Relaxed structures: Ba2RuPbS6

Hydrostatic pressure was applied to Ba2RuPbS6. The atoms and the lattice relaxed at each pressure.

Ba2RuPbS6 (P4/mmm), at 1 GPa, spin-polarized, relaxed in r2SCAN (VASP):
{"group": "P4/mmm", "cell": {"a": 4.986, "c": 9.997}, "sites": [["Ba", "2g", 0, 0, 0.2635], ["Pb", "1c", 0.5, 0.5, 0], ["Ru", "1d", 0.5, 0.5, 0.5], ["S", "2e", 0, 0.5, 0.5], ["S", "2f", 0, 0.5, 0], ["S", "2h", 0.5, 0.5, 0.2707]]}

Ba2RuPbS6 (P4/mmm), at 1 GPa, spin-polarized, relaxed in PBEsol (VASP):
{"group": "P4/mmm", "cell": {"a": 4.929, "c": 9.879}, "sites": [["Ba", "2g", 0, 0, 0.2661], ["Pb", "1c", 0.5, 0.5, 0], ["Ru", "1d", 0.5, 0.5, 0.5], ["S", "2e", 0, 0.5, 0.5], ["S", "2f", 0, 0.5, 0], ["S", "2h", 0.5, 0.5, 0.2701]]}

Ba2RuPbS6 (P4/mmm), at 2 GPa, spin-polarized, relaxed in r2SCAN (VASP):
{"group": "P4/mmm", "cell": {"a": 4.96, "c": 9.948}, "sites": [["Ba", "2g", 0, 0, 0.2626], ["Pb", "1c", 0.5, 0.5, 0], ["Ru", "1d", 0.5, 0.5, 0.5], ["S", "2e", 0, 0.5, 0.5], ["S", "2f", 0, 0.5, 0], ["S", "2h", 0.5, 0.5, 0.27]]}

Ba2RuPbS6 (P4/mmm), at 2 GPa, spin-polarized, relaxed in PBEsol (VASP):
{"group": "P4/mmm", "cell": {"a": 4.904, "c": 9.835}, "sites": [["Ba", "2g", 0, 0, 0.265], ["Pb", "1c", 0.5, 0.5, 0], ["Ru", "1d", 0.5, 0.5, 0.5], ["S", "2e", 0, 0.5, 0.5], ["S", "2f", 0, 0.5, 0], ["S", "2h", 0.5, 0.5, 0.2693]]}

Ba2RuPbS6 (P4/mmm), at 3 GPa, spin-polarized, relaxed in r2SCAN (VASP):
{"group": "P4/mmm", "cell": {"a": 4.937, "c": 9.902}, "sites": [["Ba", "2g", 0, 0, 0.2618], ["Pb", "1c", 0.5, 0.5, 0], ["Ru", "1d", 0.5, 0.5, 0.5], ["S", "2e", 0, 0.5, 0.5], ["S", "2f", 0, 0.5, 0], ["S", "2h", 0.5, 0.5, 0.2693]]}

Ba2RuPbS6 (P4/mmm), at 3 GPa, spin-polarized, relaxed in PBEsol (VASP):
{"group": "P4/mmm", "cell": {"a": 4.88, "c": 9.795}, "sites": [["Ba", "2g", 0, 0, 0.264], ["Pb", "1c", 0.5, 0.5, 0], ["Ru", "1d", 0.5, 0.5, 0.5], ["S", "2e", 0, 0.5, 0.5], ["S", "2f", 0, 0.5, 0], ["S", "2h", 0.5, 0.5, 0.2687]]}

Ba2RuPbS6 (P4/mmm), at 4 GPa, spin-polarized, relaxed in r2SCAN (VASP):
{"group": "P4/mmm", "cell": {"a": 4.915, "c": 9.862}, "sites": [["Ba", "2g", 0, 0, 0.2609], ["Pb", "1c", 0.5, 0.5, 0], ["Ru", "1d", 0.5, 0.5, 0.5], ["S", "2e", 0, 0.5, 0.5], ["S", "2f", 0, 0.5, 0], ["S", "2h", 0.5, 0.5, 0.2688]]}

Ba2RuPbS6 (P4/mmm), at 4 GPa, spin-polarized, relaxed in PBEsol (VASP):
{"group": "P4/mmm", "cell": {"a": 4.858, "c": 9.757}, "sites": [["Ba", "2g", 0, 0, 0.2631], ["Pb", "1c", 0.5, 0.5, 0], ["Ru", "1d", 0.5, 0.5, 0.5], ["S", "2e", 0, 0.5, 0.5], ["S", "2f", 0, 0.5, 0], ["S", "2h", 0.5, 0.5, 0.2681]]}
